Hexagonal Pd2RuIrGe2 from first principles

Pd2RuIrGe2 was built from Pd2PtNiGe2 (P-6m2; itself made from Ni2Ge by substitution) by replacing Pt by Co, then replacing Co by Ru, then replacing Ni by Ir.

We optimised the atoms and lattice with plane-wave PBEsol in Quantum ESPRESSO, keeping the symmetry. For comparison we relaxed it with the machine-learned potential SevenNet-l3i5.

Computing times, on virtual CPUs of a shared server
Method | k-points | One run
PBEsol (Quantum ESPRESSO) | 10×10×7 | 88 s on 4 CPUs
r2SCAN (GPAW) | 10×10×7 | not given
SevenNet-l3i5 | n/a | under 1 s on 1 CPU
One run is the wall time to compute the 6-atom cell from scratch, at fixed geometry with those k-points, plus any analysis of its bands, orbitals and charges, which differs between methods.

A machine-learned potential finds that this structure, once disturbed, distorts and gains at least 95 meV per atom. The density of states is a broadened average over interpolated bands, and can be 20% or more from the value at the Fermi level itself.

data_Pd2RuIrGe2
_symmetry_space_group_name_H-M 'P-6m2'
_symmetry_Int_Tables_number 187
_cell_length_a 4.242
_cell_length_b 4.242
_cell_length_c 5.503
_cell_angle_alpha 90
_cell_angle_beta 90
_cell_angle_gamma 120
loop_
_atom_site_label
_atom_site_fract_x
_atom_site_fract_y
_atom_site_fract_z
Ir1 0.6667 0.3333 0
Ge1 0.6667 0.3333 0.5
Ge2 0.3333 0.6667 0
Pd1 0 0 0.2524
Ru1 0.3333 0.6667 0.5

Property | PBEsol | SevenNet-l3i5
Formation energy (eV/atom) | −0.221 | −0.188
Volume per atom (Å³) | 14.29 | 14.76
Density of states at E_F (states/eV per atom) | 0.73 | n/a

It has no band gap in PBEsol, and the states at the Fermi level are mainly Ru d and Pd d.

At 0 K, SevenNet-l3i5 finds almost no stiffness against one strain.